Relaxed structures: Cd4SeTe3

The Se and Te atoms of Cd4SeTe3 were arranged in different patterns on the sites that they share. All patterns used one cell of 16 atoms with 8 of these sites, and the atoms and the lattice relaxed.

Cd4SeTe3 (P1), Cm order with 42% unlike pairs, relaxed in PBEsol (VASP):
16
Lattice="8.3671 -2.258 -0.0022 4.7192 2.2575 6.9106 -3.6494 -4.522 6.9162" pbc="T T T"
Te 6.347 -2.256 1.863
Te 1.874 -2.261 2.483
Cd 2.152 -0.001 4.11
Cd 5.798 -2.259 4.631
Se 4.516 -4.518 5.339
Se 4.516 0 5.338
Te -0.035 -4.525 5.869
Te 8.333 -2.264 5.865
Cd 0.234 -2.266 7.472
Cd 8.602 -0.005 7.469
Cd 4.154 -4.519 7.983
Cd 4.154 0 7.981
Te 2.698 -2.259 8.777
Te 6.592 -4.522 9.395
Cd 6.87 -2.262 11.022
Cd 2.149 -2.263 11.546

Cd4SeTe3 (Cm), Cm order with 46% unlike pairs, relaxed in PBEsol (VASP):
{"group": "Cm", "cell": {"a": 14.798, "b": 9.03, "c": 10.768, "beta": 133.4}, "sites": [["Cd", "2a", 0.3195, 0, 0.6536], ["Cd", "2a", 0.3436, 0.5, 0.6672], ["Cd", "2a", 0.4196, 0, 0.3356], ["Cd", "2a", 0.4221, 0.5, 0.3425], ["Cd", "4b", 0.0815, 0.2388, 0.1728], ["Cd", "4b", 0.1588, 0.2435, 0.8268], ["Se", "2a", 0.0224, 0, 0.6648], ["Se", "2a", 0.0986, 0, 0.3337], ["Te", "2a", 0.0143, 0.5, 0.6651], ["Te", "2a", 0.1079, 0.5, 0.3356], ["Te", "4b", 0.269, 0.2493, 0.1674], ["Te", "4b", 0.3514, 0.2524, 0.8318]]}

Cd4SeTe3 (Cc), relaxed in PBEsol (VASP):
{"group": "Cc", "cell": {"a": 9.027, "b": 15.656, "c": 8.664, "beta": 121.39}, "sites": [["Cd", "4a", 0.1282, 0.0421, 0.0012], ["Cd", "4a", 0.1314, 0.4518, 0.5171], ["Cd", "4a", 0.3674, 0.2114, 0.5038], ["Cd", "4a", 0.3772, 0.2877, 0.9886], ["Se", "4a", 0.1866, 0.2896, 0.6263], ["Te", "4a", 0.1883, 0.2098, 0.1258], ["Te", "4a", 0.4368, 0.4563, 0.1221], ["Te", "4a", 0.4429, 0.0437, 0.6372]]}
